Relaxed structures: RbSbF6

Films of RbSbF6 with (11-20) faces were cut to different thicknesses. Each has the bulk's composition, and bare surfaces. Indices refer to the conventional cell of the ordered crystal (R-3). The in-plane lattice was held at the bulk's, and all atoms relaxed.

RbSbF6 (R-3), relaxed in r2SCAN+D3(BJ)-ATM:
{"group": "R-3", "cell": {"a": 7.563, "c": 7.631}, "sites": [["F", "18f", 0.0567, 0.8323, 0.1468], ["Rb", "3b", 0, 0, 0.5], ["Sb", "3a", 0, 0, 0]]}

The (11-20) surface of RbSbF6 (R-3), 3.9 Å film, relaxed in r2SCAN:
8
Lattice="5.0918 0.0095 0 -1.2193 6.6499 0 0 0 15.928" pbc="T T F"
F 0.494 4.1 6.64
F 3.335 2.589 6.66
F 0.378 1.693 7.931
Rb 2.546 0.005 7.964
Sb -0.61 3.325 7.964
F 3.495 4.967 7.997
F 3.379 2.559 9.288
F 0.537 4.071 9.267

The (11-20) surface of RbSbF6 (R-3), 3.9 Å film, relaxed in PBEsol:
8
Lattice="5.1709 0 0 -1.2509 6.7412 0 0 0 15.928" pbc="T T F"
F 3.541 2.444 6.639
F 0.392 4.286 6.642
Rb 2.585 0 7.964
F 0.599 1.898 7.976
Sb -0.625 3.371 7.964
F 3.321 4.844 7.952
F 3.528 2.455 9.286
F 0.379 4.297 9.289

The (11-20) surface of RbSbF6 (R-3), 3.9 Å film, relaxed in r2SCAN+D3(BJ)-ATM:
8
Lattice="5.0533 0.0039 0 -1.2173 6.5927 0 0 0 15.928" pbc="T T F"
F 0.506 4.043 6.634
F 3.268 2.592 6.667
F 0.327 1.634 7.92
Rb 2.527 0.002 7.964
Sb -0.609 3.296 7.964
F 3.509 4.962 8.008
F 3.33 2.554 9.294
F 0.568 4.004 9.261

The (11-20) surface of RbSbF6 (R-3), 7.7 Å film, relaxed in r2SCAN:
16
Lattice="5.0918 0.0095 0 -1.2193 6.6499 0 0 0 19.7988" pbc="T T F"
F 3.286 2.638 6.585
F 0.564 4.036 6.568
F 0.272 1.64 7.86
Sb -0.607 3.325 7.857
F 3.605 5.019 7.894
Rb 2.546 0.006 8.104
F 3.333 2.678 9.224
F 0.572 3.969 9.206
F 1.149 0.656 10.575
F 2.691 6.016 10.593
Rb 1.936 3.329 11.694
Sb 5.089 0.009 11.942
F 4.21 1.694 11.939
F -0.342 4.965 11.904
F 1.196 0.697 13.214
F 2.698 5.949 13.231

The (11-20) surface of RbSbF6 (R-3), 7.7 Å film, relaxed in PBEsol:
16
Lattice="5.1709 0 0 -1.2509 6.7412 0 0 0 19.7988" pbc="T T F"
F 3.377 2.617 6.533
F 0.532 4.137 6.526
F 0.333 1.716 7.832
Sb -0.623 3.372 7.813
F 3.591 5.028 7.852
Rb 2.585 0.002 8.154
F 3.407 2.672 9.188
F 0.532 4.065 9.18
F 1.139 0.699 10.611
F 2.763 6.047 10.619
Rb 1.96 3.369 11.645
F -0.296 5.083 11.946
F 4.212 1.654 11.967
Sb 3.918 6.739 11.986
F 1.168 0.754 13.266
F 2.762 5.975 13.273

The (11-20) surface of RbSbF6 (R-3), 7.7 Å film, relaxed in r2SCAN+D3(BJ)-ATM:
16
Lattice="5.0533 0.0039 0 -1.2173 6.5927 0 0 0 19.7988" pbc="T T F"
F 3.234 2.622 6.605
F 0.564 3.997 6.576
F 0.252 1.601 7.861
Sb -0.605 3.296 7.872
F 3.591 4.995 7.919
Rb 2.527 0.003 8.092
F 3.3 2.651 9.243
F 0.589 3.923 9.214
F 1.145 0.649 10.555
F 2.638 5.97 10.585
Rb 1.918 3.297 11.707
Sb 5.05 0.004 11.927
F 4.193 1.699 11.938
F -0.363 4.898 11.88
F 1.211 0.678 13.194
F 2.663 5.896 13.223

The (11-20) surface of RbSbF6 (R-3), 11.6 Å film, relaxed in r2SCAN:
24
Lattice="5.0918 0.0095 0 -1.2193 6.6499 0 0 0 23.6697" pbc="T T F"
F 0.293 4.159 6.557
F 3.033 2.817 6.924
F 0.19 1.622 7.606
Sb -0.589 3.314 7.991
Rb 2.543 0.005 8.09
F 3.714 5.012 8.39
F 0.879 3.778 9.106
F 3.622 2.534 9.481
F 0.898 0.763 10.35
F 2.365 6.237 10.766
F -0.513 4.939 11.434
Sb 0 0 11.835
Rb 1.936 3.33 11.835
F 4.385 1.72 12.235
F 1.508 0.423 12.904
F 2.975 5.896 13.32
F 0.25 4.125 14.189
F 2.994 2.882 14.564
F 0.159 1.648 15.279
Rb 2.549 0.005 15.579
Sb 4.461 3.346 15.678
F 3.683 5.038 16.064
F 0.839 3.843 16.745
F 3.579 2.501 17.113

The (11-20) surface of RbSbF6 (R-3), 11.6 Å film, relaxed in PBEsol:
24
Lattice="5.1709 0 0 -1.2509 6.7412 0 0 0 23.6697" pbc="T T F"
F 0.381 4.212 6.5
F 3.215 2.749 6.698
F 0.283 1.691 7.628
Sb -0.607 3.365 7.878
Rb 2.581 0.001 8.046
F 3.669 5.038 8.153
F 0.739 3.927 9.116
F 3.578 2.583 9.323
F 0.988 0.696 10.361
F 2.475 6.245 10.693
F -0.511 5.006 11.573
Sb 0 0 11.835
Rb 1.96 3.371 11.835
F 4.431 1.736 12.097
F 1.445 0.496 12.976
F 2.932 6.045 13.308
F 0.343 4.158 14.347
F 3.181 2.814 14.554
F 0.251 1.704 15.517
Rb 2.59 -0.001 15.624
Sb 4.527 3.376 15.791
F 3.637 5.05 16.042
F 0.705 3.993 16.971
F 3.539 2.529 17.169

The (11-20) surface of RbSbF6 (R-3), 11.6 Å film, relaxed in r2SCAN+D3(BJ)-ATM:
24
Lattice="5.0533 0.0039 0 -1.2173 6.5927 0 0 0 23.6697" pbc="T T F"
F 0.287 4.131 6.575
F 2.985 2.802 6.957
F 0.174 1.589 7.609
Sb -0.585 3.285 8.014
Rb 1.312 6.593 8.1
F 3.697 4.981 8.43
F 0.897 3.732 9.115
F 3.596 2.497 9.506
F 0.89 0.769 10.35
F 2.324 6.177 10.773
F -0.514 4.884 11.424
Sb 0 0 11.835
Rb 1.918 3.298 11.835
F 4.35 1.713 12.245
F 1.512 0.419 12.897
F 2.946 5.828 13.32
F 0.24 4.1 14.163
F 2.939 2.864 14.554
F 0.139 1.616 15.239
Rb 2.524 0.003 15.569
Sb 4.421 3.312 15.656
F 3.662 5.008 16.06
F 0.851 3.794 16.713
F 3.549 2.465 17.095

The (11-20) surface of RbSbF6 (R-3), 15.5 Å film, relaxed in r2SCAN:
32
Lattice="5.0918 0.0095 0 -1.2193 6.6499 0 0 0 27.5406" pbc="T T F"
F 0.292 4.148 6.579
F 3.034 2.8 6.951
F 0.195 1.612 7.638
Sb -0.588 3.304 8.015
Rb 1.323 6.647 8.137
F 3.711 5.001 8.413
F 0.879 3.775 9.128
F 3.626 2.526 9.508
F 0.905 0.761 10.402
F 2.375 6.235 10.808
F -0.507 4.937 11.476
Rb 1.948 3.324 11.829
Sb -1.215 6.646 11.887
F 4.387 1.719 12.278
F 1.509 0.418 12.959
F 2.975 5.887 13.364
F 0.288 4.098 14.176
F 2.973 2.916 14.582
F 0.096 1.616 15.263
Rb 2.535 0.011 15.712
Sb 4.478 3.338 15.653
F 3.77 5.047 16.064
F 0.888 3.75 16.732
F 3.577 2.573 17.138
F 0.856 0.808 18.033
F 2.384 6.21 18.412
F -0.448 4.984 19.127
Rb 1.94 3.338 19.403
Sb 5.07 0.03 19.526
F 4.287 1.722 19.903
F 1.448 0.534 20.589
F 2.971 5.837 20.962

The (11-20) surface of RbSbF6 (R-3), 15.5 Å film, relaxed in PBEsol:
32
Lattice="5.1709 0 0 -1.2509 6.7412 0 0 0 27.5406" pbc="T T F"
F 0.388 4.214 6.49
F 3.225 2.74 6.674
F 0.293 1.691 7.619
Sb -0.606 3.361 7.86
F 3.662 5.029 8.136
Rb 1.323 6.739 8.066
F 0.732 3.928 9.105
F 3.575 2.575 9.301
F 0.976 0.71 10.391
F 2.461 6.273 10.711
F -0.54 5.005 11.564
Rb 1.963 3.367 11.762
Sb 5.159 0.003 11.864
F 4.431 1.743 12.137
F 1.442 0.47 13.003
F 2.915 6.037 13.326
F 0.38 4.075 14.215
F 3.104 2.9 14.538
F 0.115 1.628 15.404
Sb -0.614 3.368 15.677
Rb 2.583 0.004 15.779
F 3.835 5.106 15.977
F 0.834 3.839 16.83
F 3.57 2.66 17.149
F 0.97 0.796 18.24
F 2.563 6.184 18.435
F -0.367 5.083 19.405
Rb 1.972 3.373 19.475
Sb 5.152 0.009 19.681
F 4.252 1.68 19.922
F 1.32 0.631 20.867
F 2.907 5.898 21.051

The (11-20) surface of RbSbF6 (R-3), 15.5 Å film, relaxed in r2SCAN+D3(BJ)-ATM:
32
Lattice="5.0533 0.0039 0 -1.2173 6.5927 0 0 0 27.5406" pbc="T T F"
F 0.279 4.122 6.612
F 2.979 2.788 7.001
F 0.173 1.581 7.656
Sb -0.59 3.277 8.054
Rb 1.306 6.586 8.158
F 3.688 4.97 8.469
F 0.891 3.73 9.153
F 3.596 2.489 9.55
F 0.892 0.767 10.409
F 2.329 6.176 10.828
F -0.509 4.881 11.473
Rb 1.927 3.291 11.847
Sb -1.213 6.588 11.896
F 4.352 1.709 12.301
F 1.516 0.413 12.957
F 2.95 5.815 13.376
F 0.277 4.078 14.164
F 2.929 2.888 14.583
F 0.093 1.591 15.239
Sb 4.441 3.305 15.644
Rb 2.517 0.009 15.693
F 3.737 5.012 16.068
F 0.898 3.717 16.712
F 3.552 2.534 17.132
F 0.849 0.811 17.991
F 2.336 6.163 18.388
F -0.46 4.923 19.071
Rb 1.921 3.307 19.382
Sb 5.035 0.024 19.487
F 4.272 1.719 19.885
F 1.465 0.513 20.54
F 2.949 5.771 20.928
